Relaxed structures: TaAsSe

In TaAsSe, a fraction x of the Ta atoms was replaced by Nb. Every composition used one cell of 12 atoms with 4 of these sites, and the atoms and the lattice relaxed.

TaAsSe (Immm), relaxed in TM (VASP):
{"group": "Immm", "cell": {"a": 3.533, "b": 5.137, "c": 12.231}, "sites": [["As", "4g", 0, 0.2441, 0], ["Se", "4j", 0, 0.5, 0.2889], ["Ta", "4i", 0, 0, 0.3784]]}

TaAsSe (Immm), relaxed in r2SCAN+SOC (our DFT code):
{"group": "Immm", "cell": {"a": 3.589, "b": 5.184, "c": 12.218}, "sites": [["As", "4g", 0, 0.2471, 0], ["Se", "4j", 0, 0.5, 0.2874], ["Ta", "4i", 0, 0, 0.3785]]}

TaAsSe (started in Immm), relaxed in vdW-DF-cx (SIESTA):
{"group": "C2/m", "cell": {"a": 6.329, "b": 12.197, "c": 3.57, "beta": 124.32}, "sites": [["As", "4i", 0.2465, 0, 0.2467], ["Se", "4h", 0, 0.211, 0.5], ["Ta", "4g", 0, 0.3772, 0]]}

Ta3NbAs4Se4 (C2), relaxed in PBEsol (our DFT code):
{"group": "C2", "cell": {"a": 6.211, "b": 12.234, "c": 6.211, "beta": 110.72}, "sites": [["As", "4c", 0.122, 0.5004, 0.3776], ["As", "4c", 0.1223, 0.9999, 0.8782], ["Nb", "2b", 0, 0.8791, 0.5], ["Se", "4c", 0.2487, 0.2881, 0.7506], ["Se", "4c", 0.2493, 0.2109, 0.2495], ["Ta", "2a", 0, 0.3772, 0], ["Ta", "2a", 0, 0.623, 0], ["Ta", "2b", 0, 0.1221, 0.5]]}

Ta3NbAs4Se4 (C2), relaxed in r2SCAN+SOC (our DFT code):
{"group": "C2", "cell": {"a": 6.289, "b": 12.251, "c": 6.289, "beta": 110.17}, "sites": [["As", "4c", 0.1226, 0.5006, 0.3762], ["As", "4c", 0.1238, 0, 0.8775], ["Nb", "2b", 0, 0.8798, 0.5], ["Se", "4c", 0.2486, 0.2867, 0.7507], ["Se", "4c", 0.2487, 0.2121, 0.2489], ["Ta", "2a", 0, 0.378, 0], ["Ta", "2a", 0, 0.6222, 0], ["Ta", "2b", 0, 0.1212, 0.5]]}

Ta3NbAs4Se4 (C2), relaxed in HSE06 (our DFT code):
{"group": "C2", "cell": {"a": 6.229, "b": 12.193, "c": 6.228, "beta": 109.2}, "sites": [["As", "4c", 0.1209, 0.9999, 0.8787], ["As", "4c", 0.1213, 0.5003, 0.3791], ["Nb", "2b", 0, 0.8804, 0.5], ["Se", "4c", 0.2489, 0.2127, 0.2489], ["Se", "4c", 0.2491, 0.2864, 0.7501], ["Ta", "2a", 0, 0.3795, 0], ["Ta", "2a", 0, 0.621, 0], ["Ta", "2b", 0, 0.1203, 0.5]]}

TaNbAs2Se2 (C2/c), relaxed in PBEsol (our DFT code):
{"group": "C2/c", "cell": {"a": 6.204, "b": 12.256, "c": 6.202, "beta": 110.62}, "sites": [["As", "8f", 0.1223, 0.2496, 0.6278], ["Nb", "4e", 0, 0.1279, 0.25], ["Se", "8f", 0.248, 0.4612, 0.9999], ["Ta", "4e", 0, 0.3728, 0.25]]}

TaNbAs2Se2 (C2/c), relaxed in TM (VASP):
{"group": "C2/c", "cell": {"a": 6.22, "b": 12.278, "c": 6.218, "beta": 110.65}, "sites": [["As", "8f", 0.1221, 0.2495, 0.628], ["Nb", "4e", 0, 0.1284, 0.25], ["Se", "8f", 0.2476, 0.4608, 0.9998], ["Ta", "4e", 0, 0.3722, 0.25]]}

TaNbAs2Se2 (C2/c), relaxed in r2SCAN+SOC (our DFT code):
{"group": "C2/c", "cell": {"a": 6.279, "b": 12.27, "c": 6.278, "beta": 109.71}, "sites": [["As", "8f", 0.1231, 0.2494, 0.627], ["Nb", "4e", 0, 0.1288, 0.25], ["Se", "8f", 0.2473, 0.4627, 0.9993], ["Ta", "4e", 0, 0.3715, 0.25]]}

TaNbAs2Se2 (C2/c), relaxed in HSE06 (our DFT code):
{"group": "C2/c", "cell": {"a": 6.228, "b": 12.186, "c": 6.226, "beta": 108.98}, "sites": [["As", "8f", 0.1212, 0.2496, 0.6289], ["Nb", "4e", 0, 0.1296, 0.25], ["Se", "8f", 0.248, 0.4632, 0.9989], ["Ta", "4e", 0, 0.3704, 0.25]]}

TaNbAs2Se2 (C2/c), relaxed in vdW-DF-cx (SIESTA):
{"group": "C2/c", "cell": {"a": 6.319, "b": 12.259, "c": 6.316, "beta": 111.16}, "sites": [["As", "8f", 0.1237, 0.2495, 0.6265], ["Nb", "4e", 0, 0.1265, 0.25], ["Se", "8f", 0.248, 0.4606, 0], ["Ta", "4e", 0, 0.3736, 0.25]]}

TaNb3As4Se4 (C2), relaxed in PBEsol (our DFT code):
{"group": "C2", "cell": {"a": 6.194, "b": 12.288, "c": 6.192, "beta": 110.55}, "sites": [["As", "4c", 0.1222, 0.9999, 0.8777], ["As", "4c", 0.1222, 0.5004, 0.3779], ["Nb", "2a", 0, 0.3781, 0], ["Nb", "2a", 0, 0.6223, 0], ["Nb", "2b", 0, 0.8773, 0.5], ["Se", "4c", 0.2488, 0.2105, 0.2504], ["Se", "4c", 0.2493, 0.2885, 0.7494], ["Ta", "2b", 0, 0.1236, 0.5]]}

TaNb3As4Se4 (C2), relaxed in r2SCAN+SOC (our DFT code):
{"group": "C2", "cell": {"a": 6.271, "b": 12.295, "c": 6.271, "beta": 109.41}, "sites": [["As", "4c", 0.1226, 0, 0.8767], ["As", "4c", 0.1233, 0.5006, 0.3775], ["Nb", "2a", 0, 0.3795, 0], ["Nb", "2a", 0, 0.621, 0], ["Nb", "2b", 0, 0.8786, 0.5], ["Se", "4c", 0.2486, 0.2867, 0.7487], ["Se", "4c", 0.2487, 0.2121, 0.2505], ["Ta", "2b", 0, 0.1221, 0.5]]}

TaNb3As4Se4 (C2), relaxed in HSE06 (our DFT code):
{"group": "C2", "cell": {"a": 6.212, "b": 12.205, "c": 6.212, "beta": 108.65}, "sites": [["As", "4c", 0.1203, 0.5003, 0.3791], ["As", "4c", 0.1209, 0.9999, 0.8796], ["Nb", "2a", 0, 0.3804, 0], ["Nb", "2a", 0, 0.6202, 0], ["Nb", "2b", 0, 0.8798, 0.5], ["Se", "4c", 0.2489, 0.2862, 0.7488], ["Se", "4c", 0.2491, 0.213, 0.25], ["Ta", "2b", 0, 0.1207, 0.5]]}

NbAsSe (Immm), relaxed in r2SCAN (our DFT code):
{"group": "Immm", "cell": {"a": 3.634, "b": 5.106, "c": 12.311}, "sites": [["As", "4g", 0, 0.246, 0], ["Nb", "4i", 0, 0, 0.3788], ["Se", "4j", 0, 0.5, 0.2874]]}

NbAsSe (started in Immm), relaxed in PBEsol (our DFT code):
{"group": "C2/m", "cell": {"a": 6.183, "b": 12.318, "c": 3.525, "beta": 124.74}, "sites": [["As", "4i", 0.2445, 0, 0.2445], ["Nb", "4g", 0, 0.3772, 0], ["Se", "4h", 0, 0.2109, 0.5]]}

NbAsSe (started in Immm), relaxed in TM (VASP):
{"group": "C2/m", "cell": {"a": 6.203, "b": 12.333, "c": 3.539, "beta": 124.78}, "sites": [["As", "4i", 0.2441, 0, 0.2442], ["Nb", "4g", 0, 0.3779, 0], ["Se", "4h", 0, 0.2106, 0.5]]}

NbAsSe (Immm), relaxed in r2SCAN+SOC (our DFT code):
{"group": "Immm", "cell": {"a": 3.632, "b": 5.108, "c": 12.313}, "sites": [["As", "4g", 0, 0.246, 0], ["Nb", "4i", 0, 0, 0.3788], ["Se", "4j", 0, 0.5, 0.2874]]}

NbAsSe (Immm), relaxed in HSE06 (our DFT code):
{"group": "Immm", "cell": {"a": 3.631, "b": 5.027, "c": 12.214}, "sites": [["As", "4g", 0, 0.2404, 0], ["Nb", "4i", 0, 0, 0.38], ["Se", "4j", 0, 0.5, 0.2863]]}
